Relaxed structures: PtNiCu2Al4

Biaxial strain was applied to PtNiCu2Al4 in the (001) plane. Positive strain is tensile. Indices refer to the conventional cell of the ordered crystal (Pmmm). On the tetragonal axes of the simpler crystal in which Ni and Cu aren't told apart, (001) is of the type {100}. The atoms and the rest of the lattice relaxed, so that the only stress is the imposed one.

PtNiCu2Al4 (Pmmm), relaxed in PBEsol (VASP):
{"group": "Pmmm", "cell": {"a": 3.013, "b": 5.84, "c": 5.904}, "sites": [["Al", "4u", 0, 0.2517, 0.2394], ["Cu", "1b", 0.5, 0, 0], ["Cu", "1d", 0.5, 0, 0.5], ["Ni", "1f", 0.5, 0.5, 0], ["Pt", "1h", 0.5, 0.5, 0.5]]}

PtNiCu2Al4 (Pmmm), relaxed in PBE (CP2K):
{"group": "Pmmm", "cell": {"a": 3.072, "b": 5.884, "c": 5.945}, "sites": [["Al", "4u", 0, 0.2523, 0.2399], ["Cu", "1b", 0.5, 0, 0], ["Cu", "1d", 0.5, 0, 0.5], ["Ni", "1f", 0.5, 0.5, 0], ["Pt", "1h", 0.5, 0.5, 0.5]]}

PtNiCu2Al4 (Pmmm), -2% biaxial strain in the (001) plane, relaxed in PBEsol (VASP):
{"group": "Pmmm", "cell": {"a": 2.953, "b": 5.723, "c": 6.117}, "sites": [["Al", "4u", 0, 0.2516, 0.238], ["Cu", "1b", 0.5, 0, 0], ["Cu", "1d", 0.5, 0, 0.5], ["Ni", "1f", 0.5, 0.5, 0], ["Pt", "1h", 0.5, 0.5, 0.5]]}

PtNiCu2Al4 (Pmmm), -2% biaxial strain in the (001) plane, relaxed in r2SCAN (VASP):
{"group": "Pmmm", "cell": {"a": 2.942, "b": 5.745, "c": 6.12}, "sites": [["Al", "4u", 0, 0.2516, 0.2376], ["Cu", "1b", 0.5, 0, 0], ["Cu", "1d", 0.5, 0, 0.5], ["Ni", "1f", 0.5, 0.5, 0], ["Pt", "1h", 0.5, 0.5, 0.5]]}

PtNiCu2Al4 (Pmmm), -2% biaxial strain in the (001) plane, relaxed in PBE (CP2K):
{"group": "Pmmm", "cell": {"a": 3.011, "b": 5.766, "c": 6.153}, "sites": [["Al", "4u", 0, 0.2521, 0.2386], ["Cu", "1b", 0.5, 0, 0], ["Cu", "1d", 0.5, 0, 0.5], ["Ni", "1f", 0.5, 0.5, 0], ["Pt", "1h", 0.5, 0.5, 0.5]]}

PtNiCu2Al4 (Pmmm), -1% biaxial strain in the (001) plane, relaxed in PBEsol (VASP):
{"group": "Pmmm", "cell": {"a": 2.983, "b": 5.782, "c": 5.996}, "sites": [["Al", "4u", 0, 0.2515, 0.2387], ["Cu", "1b", 0.5, 0, 0], ["Cu", "1d", 0.5, 0, 0.5], ["Ni", "1f", 0.5, 0.5, 0], ["Pt", "1h", 0.5, 0.5, 0.5]]}

PtNiCu2Al4 (Pmmm), -1% biaxial strain in the (001) plane, relaxed in r2SCAN (VASP):
{"group": "Pmmm", "cell": {"a": 2.972, "b": 5.804, "c": 6.001}, "sites": [["Al", "4u", 0, 0.2515, 0.2384], ["Cu", "1b", 0.5, 0, 0], ["Cu", "1d", 0.5, 0, 0.5], ["Ni", "1f", 0.5, 0.5, 0], ["Pt", "1h", 0.5, 0.5, 0.5]]}

PtNiCu2Al4 (Pmmm), -1% biaxial strain in the (001) plane, relaxed in PBE (CP2K):
{"group": "Pmmm", "cell": {"a": 3.041, "b": 5.825, "c": 6.039}, "sites": [["Al", "4u", 0, 0.2522, 0.2392], ["Cu", "1b", 0.5, 0, 0], ["Cu", "1d", 0.5, 0, 0.5], ["Ni", "1f", 0.5, 0.5, 0], ["Pt", "1h", 0.5, 0.5, 0.5]]}

PtNiCu2Al4 (Pmmm), +1% biaxial strain in the (001) plane, relaxed in PBEsol (VASP):
{"group": "Pmmm", "cell": {"a": 3.043, "b": 5.819, "c": 5.898}, "sites": [["Al", "4u", 0, 0.2401, 0.2518], ["Cu", "1b", 0.5, 0, 0], ["Cu", "1f", 0.5, 0.5, 0], ["Ni", "1d", 0.5, 0, 0.5], ["Pt", "1h", 0.5, 0.5, 0.5]]}

PtNiCu2Al4 (Pmmm), +1% biaxial strain in the (001) plane, relaxed in r2SCAN (VASP):
{"group": "Pmmm", "cell": {"a": 3.032, "b": 5.828, "c": 5.921}, "sites": [["Al", "4u", 0, 0.2399, 0.2519], ["Cu", "1b", 0.5, 0, 0], ["Cu", "1f", 0.5, 0.5, 0], ["Ni", "1d", 0.5, 0, 0.5], ["Pt", "1h", 0.5, 0.5, 0.5]]}

PtNiCu2Al4 (Pmmm), +1% biaxial strain in the (001) plane, relaxed in PBE (CP2K):
{"group": "Pmmm", "cell": {"a": 3.103, "b": 5.86, "c": 5.943}, "sites": [["Al", "4u", 0, 0.2406, 0.2525], ["Cu", "1b", 0.5, 0, 0], ["Cu", "1f", 0.5, 0.5, 0], ["Ni", "1d", 0.5, 0, 0.5], ["Pt", "1h", 0.5, 0.5, 0.5]]}

PtNiCu2Al4 (Pmmm), +2% biaxial strain in the (001) plane, relaxed in PBEsol (VASP):
{"group": "Pmmm", "cell": {"a": 3.073, "b": 5.745, "c": 5.957}, "sites": [["Al", "4u", 0, 0.2408, 0.2521], ["Cu", "1b", 0.5, 0, 0], ["Cu", "1f", 0.5, 0.5, 0], ["Ni", "1d", 0.5, 0, 0.5], ["Pt", "1h", 0.5, 0.5, 0.5]]}

PtNiCu2Al4 (Pmmm), +2% biaxial strain in the (001) plane, relaxed in r2SCAN (VASP):
{"group": "Pmmm", "cell": {"a": 3.062, "b": 5.759, "c": 5.98}, "sites": [["Al", "4u", 0, 0.2406, 0.2521], ["Cu", "1b", 0.5, 0, 0], ["Cu", "1f", 0.5, 0.5, 0], ["Ni", "1d", 0.5, 0, 0.5], ["Pt", "1h", 0.5, 0.5, 0.5]]}

PtNiCu2Al4 (Pmmm), +2% biaxial strain in the (001) plane, relaxed in PBE (CP2K):
{"group": "Pmmm", "cell": {"a": 3.134, "b": 5.79, "c": 6.002}, "sites": [["Al", "4u", 0, 0.2412, 0.2528], ["Cu", "1b", 0.5, 0, 0], ["Cu", "1f", 0.5, 0.5, 0], ["Ni", "1d", 0.5, 0, 0.5], ["Pt", "1h", 0.5, 0.5, 0.5]]}

PtNiCu2Al4 (Pmmm), +2% biaxial strain in the (001) plane, other dimensions held, relaxed in PBEsol (VASP):
{"group": "Pmmm", "cell": {"a": 3.073, "b": 5.904, "c": 5.957}, "sites": [["Al", "4u", 0, 0.2403, 0.2532], ["Cu", "1b", 0.5, 0, 0], ["Cu", "1f", 0.5, 0.5, 0], ["Ni", "1d", 0.5, 0, 0.5], ["Pt", "1h", 0.5, 0.5, 0.5]]}

PtNiCu2Al4 (Pmmm), +2% biaxial strain in the (001) plane, other dimensions held, relaxed in r2SCAN (VASP):
{"group": "Pmmm", "cell": {"a": 3.062, "b": 5.912, "c": 5.98}, "sites": [["Al", "4u", 0, 0.2401, 0.2533], ["Cu", "1b", 0.5, 0, 0], ["Cu", "1f", 0.5, 0.5, 0], ["Ni", "1d", 0.5, 0, 0.5], ["Pt", "1h", 0.5, 0.5, 0.5]]}

PtNiCu2Al4 (Pmmm), +2% biaxial strain in the (001) plane, other dimensions held, relaxed in PBE (CP2K):
{"group": "Pmmm", "cell": {"a": 3.134, "b": 5.946, "c": 6.002}, "sites": [["Al", "4u", 0, 0.2408, 0.2539], ["Cu", "1b", 0.5, 0, 0], ["Cu", "1f", 0.5, 0.5, 0], ["Ni", "1d", 0.5, 0, 0.5], ["Pt", "1h", 0.5, 0.5, 0.5]]}
